Relaxed structures from a DFT study of Ge (Fd-3m) with P on 1.85% of the Ge sites (8.1×10²⁰ cm⁻³); periodic array of neutral dopants, at the undoped r2SCAN lattice

They can include metastable forms, forms that only their symmetry keeps from distorting, and reference structures, such as a clean host or a free molecule. Many lattices were held, and may come from another functional.

A doped cell (Ge53P), relaxed in r2SCAN on the undoped crystal's lattice:
{"group": "F-43m", "cell": {"a": 17.029}, "sites": [["Ge", "4a", 0, 0, 0], ["Ge", "16e", 0.0831, 0.0831, 0.9169], ["Ge", "16e", 0.0834, 0.0834, 0.5834], ["Ge", "16e", 0.1666, 0.1666, 0.6666], ["Ge", "16e", 0.1674, 0.1674, 0.3326], ["Ge", "24f", 0, 0, 0.3337], ["Ge", "24g", 0.0835, 0.25, 0.75], ["Ge", "48h", 0.0005, 0.1666, 0.8334], ["Ge", "48h", 0.0835, 0.0835, 0.249], ["P", "4c", 0.25, 0.25, 0.25]]}
